Relaxed structures: MgZn3S4

In MgZn3S4, one S atom in 16 (next to 2 Mg and 2 Zn) was replaced by P or Se. All runs used one cell of 32 atoms, in which the atoms and the lattice relaxed.

MgZn3S4 (Pmm2), relaxed in HSE06 (VASP):
{"group": "Pmm2", "cell": {"a": 3.873, "b": 7.757, "c": 5.486}, "sites": [["Mg", "1c", 0.5, 0, 0.4985], ["S", "1a", 0, 0, 0.2336], ["S", "1b", 0, 0.5, 0.255], ["S", "2h", 0.5, 0.2566, 0.7554], ["Zn", "1d", 0.5, 0.5, 0.5018], ["Zn", "2g", 0, 0.2551, 0.0002]]}

Se substituting for S (next to 2 Mg and 2 Zn) in MgZn3S4 (Pmm2), 1 in 16, relaxed in HSE06 (VASP):
{"group": "Fmm2", "cell": {"a": 15.531, "b": 15.576, "c": 10.997}, "sites": [["Mg", "8d", 0.1242, 0, 0.7505], ["Mg", "8d", 0.1297, 0, 0.2456], ["S", "4a", 0, 0, 0.8836], ["S", "8b", 0.25, 0.25, 0.3727], ["S", "8c", 0, 0.2486, 0.8726], ["S", "8d", 0.2486, 0, 0.8835], ["S", "16e", 0.1255, 0.1292, 0.1212], ["S", "16e", 0.1256, 0.1289, 0.6236], ["Se", "4a", 0, 0, 0.3826], ["Zn", "8c", 0, 0.1269, 0.0001], ["Zn", "8c", 0, 0.1319, 0.5037], ["Zn", "16e", 0.1253, 0.2497, 0.2499], ["Zn", "16e", 0.2496, 0.1279, 0.4993]]}

Se substituting for S (next to 2 Mg and 2 Zn) in MgZn3S4 (Pmm2), 1 in 16, relaxed in PBEsol (GPAW):
{"group": "Fmm2", "cell": {"a": 15.367, "b": 15.44, "c": 10.897}, "sites": [["Mg", "8d", 0.1241, 0, 0.7502], ["Mg", "8d", 0.1299, 0, 0.2451], ["S", "4a", 0, 0, 0.8864], ["S", "8b", 0.25, 0.25, 0.3722], ["S", "8c", 0, 0.2486, 0.8719], ["S", "8d", 0.2486, 0, 0.8862], ["S", "16e", 0.1255, 0.1305, 0.1204], ["S", "16e", 0.1257, 0.13, 0.6228], ["Se", "4a", 0, 0, 0.385], ["Zn", "8c", 0, 0.1276, 0.0001], ["Zn", "8c", 0, 0.1328, 0.5037], ["Zn", "16e", 0.1253, 0.2498, 0.2501], ["Zn", "16e", 0.2497, 0.1285, 0.4992]]}

Se substituting for S (next to 2 Mg and 2 Zn) in MgZn3S4 (Pmm2), 1 in 16, relaxed in r2SCAN (VASP):
{"group": "Fmm2", "cell": {"a": 15.447, "b": 15.5, "c": 10.942}, "sites": [["Mg", "8d", 0.1242, 0, 0.7504], ["Mg", "8d", 0.1297, 0, 0.2456], ["S", "4a", 0, 0, 0.8846], ["S", "8b", 0.25, 0.25, 0.3725], ["S", "8c", 0, 0.2486, 0.8722], ["S", "8d", 0.2486, 0, 0.8846], ["S", "16e", 0.1255, 0.1297, 0.1209], ["S", "16e", 0.1257, 0.1294, 0.6233], ["Se", "4a", 0, 0, 0.3837], ["Zn", "8c", 0, 0.1271, 0], ["Zn", "8c", 0, 0.1324, 0.5039], ["Zn", "16e", 0.1254, 0.2497, 0.2499], ["Zn", "16e", 0.2497, 0.1282, 0.4993]]}
